Crystal record: LaC6 (Pm-3m)

The starting structure is that of LaB6 (Pm-3m), with B replaced by C.

Structure relaxed by PBEsol in the program VASP. Relaxed separately: the machine-learned potential PET-OMat-S and RPBE (GPAW).

Computing times, on virtual CPUs of a shared server
Method | k-points | One run
PBEsol (VASP) | 9×9×9 | not given
RPBE (GPAW) | 9×9×9 | 44 s on 2 CPUs
r2SCAN (GPAW) | 9×9×9 | 1.7 min on 2 CPUs
PET-OMat-S | n/a | under 1 s on 1 CPU
One run is the wall time to compute the 7-atom cell from scratch, at fixed geometry with those k-points, plus any analysis of its bands, orbitals and charges, which differs between methods.

A machine-learned potential finds that this structure, once disturbed, distorts and gains at least 1351 meV per atom. The density of states is a broadened average over interpolated bands, and can be 20% or more from the value at the Fermi level itself. The formation energy's elemental references include diamond-cubic C.

The crystal is cubic (Pm-3m). Its primitive cell in POSCAR format:
LaC6
1.0
4.0563 0 0
0 4.0563 0
0 0 4.0563
C La
6 1
Direct
0.8375 0.5 0.5
0.1625 0.5 0.5
0.5 0.5 0.8375
0.5 0.5 0.1625
0.5 0.1625 0.5
0.5 0.8375 0.5
0 0 0

Property | Method and value
Formation energy (eV/atom) | PBEsol gives 1.830, PET-OMat-S gives 1.730, RPBE gives 1.772
Volume per atom (Å³) | PBEsol gives 9.53, PET-OMat-S gives 10.11, RPBE gives 10.91
Density of states at E_F (states/eV per atom) | PBEsol gives 0.48, RPBE gives 0.37

It has no band gap in PBEsol, and the states at the Fermi level are mainly C p and C s.

At 0 K, PET-OMat-S finds it unstable, with imaginary vibration at the zone centre (down to 543i cm⁻¹). In PBEsol it is unstable against its elements.